Relaxed structures: LaPd3

In LaPd3, every La atom was replaced by Sc, Ti or Lu. Each began in the structure of LaPd3, and the atoms and the lattice relaxed within its symmetry.

LaPd3 (Pm-3m), relaxed in revPBE (GPAW):
{"group": "Pm-3m", "cell": {"a": 4.268}, "sites": [["La", "1a", 0, 0, 0], ["Pd", "3c", 0, 0.5, 0.5]]}

LaPd3 (Pm-3m), relaxed in r2SCAN+rVV10 (VASP):
{"group": "Pm-3m", "cell": {"a": 4.185}, "sites": [["La", "1a", 0, 0, 0], ["Pd", "3c", 0, 0.5, 0.5]]}

ScPd3 (Pm-3m), relaxed in revPBE (GPAW):
{"group": "Pm-3m", "cell": {"a": 4.033}, "sites": [["Pd", "3c", 0, 0.5, 0.5], ["Sc", "1a", 0, 0, 0]]}

ScPd3 (Pm-3m), relaxed in r2SCAN+rVV10 (VASP):
{"group": "Pm-3m", "cell": {"a": 3.966}, "sites": [["Pd", "3c", 0, 0.5, 0.5], ["Sc", "1a", 0, 0, 0]]}

TiPd3 (Pm-3m), relaxed in revPBE (GPAW):
{"group": "Pm-3m", "cell": {"a": 3.947}, "sites": [["Pd", "3c", 0, 0.5, 0.5], ["Ti", "1a", 0, 0, 0]]}

LuPd3 (Pm-3m), relaxed in PBE (VASP):
{"group": "Pm-3m", "cell": {"a": 4.091}, "sites": [["Lu", "1a", 0, 0, 0], ["Pd", "3c", 0, 0.5, 0.5]]}

LuPd3 (Pm-3m), relaxed in revPBE (GPAW):
{"group": "Pm-3m", "cell": {"a": 4.121}, "sites": [["Lu", "1a", 0, 0, 0], ["Pd", "3c", 0, 0.5, 0.5]]}

LuPd3 (Pm-3m), relaxed in r2SCAN+rVV10 (VASP):
{"group": "Pm-3m", "cell": {"a": 4.04}, "sites": [["Lu", "1a", 0, 0, 0], ["Pd", "3c", 0, 0.5, 0.5]]}

ScPd3 (Pm-3m), held on the lattice of LaPd3, relaxed in PBE (VASP):
{"group": "Pm-3m", "cell": {"a": 4.231}, "sites": [["Pd", "3c", 0, 0.5, 0.5], ["Sc", "1a", 0, 0, 0]]}

ScPd3 (Pm-3m), held on the lattice of LaPd3, relaxed in revPBE (GPAW):
{"group": "Pm-3m", "cell": {"a": 4.268}, "sites": [["Pd", "3c", 0, 0.5, 0.5], ["Sc", "1a", 0, 0, 0]]}

ScPd3 (Pm-3m), held on the lattice of LaPd3, relaxed in r2SCAN+rVV10 (VASP):
{"group": "Pm-3m", "cell": {"a": 4.185}, "sites": [["Pd", "3c", 0, 0.5, 0.5], ["Sc", "1a", 0, 0, 0]]}
